Relaxed structures: CuO

Hydrostatic pressure was applied to CuO. The atoms and the lattice relaxed at each pressure.

CuO (P42/mmc), at 2 GPa, relaxed in PBE (Quantum ESPRESSO):
{"group": "P4_2/mmc", "cell": {"a": 2.928, "c": 5.156}, "sites": [["Cu", "2c", 0, 0.5, 0], ["O", "2f", 0.5, 0.5, 0.25]]}

CuO (P42/mmc), at 4 GPa, relaxed in PBE (Quantum ESPRESSO):
{"group": "P4_2/mmc", "cell": {"a": 2.911, "c": 5.153}, "sites": [["Cu", "2c", 0, 0.5, 0], ["O", "2f", 0.5, 0.5, 0.25]]}

CuO (P42/mmc), at 6 GPa, relaxed in PBE (Quantum ESPRESSO):
{"group": "P4_2/mmc", "cell": {"a": 2.89, "c": 5.149}, "sites": [["Cu", "2c", 0, 0.5, 0], ["O", "2f", 0.5, 0.5, 0.25]]}

CuO (P42/mmc), at 8 GPa, relaxed in PBE (Quantum ESPRESSO):
{"group": "P4_2/mmc", "cell": {"a": 2.875, "c": 5.148}, "sites": [["Cu", "2c", 0, 0.5, 0], ["O", "2f", 0.5, 0.5, 0.25]]}
